Relaxed structures: AlInN2

In AlInN2, every N atom was replaced by P or As. Each began in the structure of AlInN2, and the atoms and the lattice relaxed within its symmetry.

AlInN2 (P3m1), unstable to distortion according to a learned potential, relaxed in PBEsol (VASP):
{"group": "P3m1", "cell": {"a": 3.223, "c": 16.076}, "sites": [["Al", "1a", 0, 0, 0.3158], ["Al", "1b", "1/3", "2/3", 0.4734], ["Al", "1b", "1/3", "2/3", 0.805], ["In", "1a", 0, 0, 0.6314], ["In", "1a", 0, 0, 0.9631], ["In", "1b", "1/3", "2/3", 0.1528], ["N", "1b", "1/3", "2/3", 0.0227], ["N", "1b", "1/3", "2/3", 0.3583], ["N", "1b", "1/3", "2/3", 0.6913], ["N", "1c", "2/3", "1/3", 0.2212], ["N", "1c", "2/3", "1/3", 0.5169], ["N", "1c", "2/3", "1/3", 0.8481]]}

AlInP2 (P3m1), unstable to distortion according to a learned potential, relaxed in PBEsol (VASP):
{"group": "P3m1", "cell": {"a": 3.889, "c": 19.357}, "sites": [["Al", "1a", 0, 0, 0.3108], ["Al", "1b", "1/3", "2/3", 0.4767], ["Al", "1b", "1/3", "2/3", 0.8092], ["In", "1a", 0, 0, 0.6317], ["In", "1a", 0, 0, 0.9642], ["In", "1b", "1/3", "2/3", 0.1507], ["P", "1b", "1/3", "2/3", 0.0207], ["P", "1b", "1/3", "2/3", 0.3551], ["P", "1b", "1/3", "2/3", 0.6883], ["P", "1c", "2/3", "1/3", 0.2145], ["P", "1c", "2/3", "1/3", 0.523], ["P", "1c", "2/3", "1/3", 0.8551]]}

AlInAs2 (P3m1), unstable to distortion according to a learned potential, relaxed in PBEsol (VASP):
{"group": "P3m1", "cell": {"a": 4.026, "c": 20.139}, "sites": [["Al", "1a", 0, 0, 0.31], ["Al", "1b", "1/3", "2/3", 0.4769], ["Al", "1b", "1/3", "2/3", 0.8094], ["As", "1b", "1/3", "2/3", 0.0207], ["As", "1b", "1/3", "2/3", 0.3551], ["As", "1b", "1/3", "2/3", 0.6882], ["As", "1c", "2/3", "1/3", 0.2151], ["As", "1c", "2/3", "1/3", 0.5241], ["As", "1c", "2/3", "1/3", 0.8563], ["In", "1a", 0, 0, 0.6306], ["In", "1a", 0, 0, 0.9631], ["In", "1b", "1/3", "2/3", 0.1505]]}
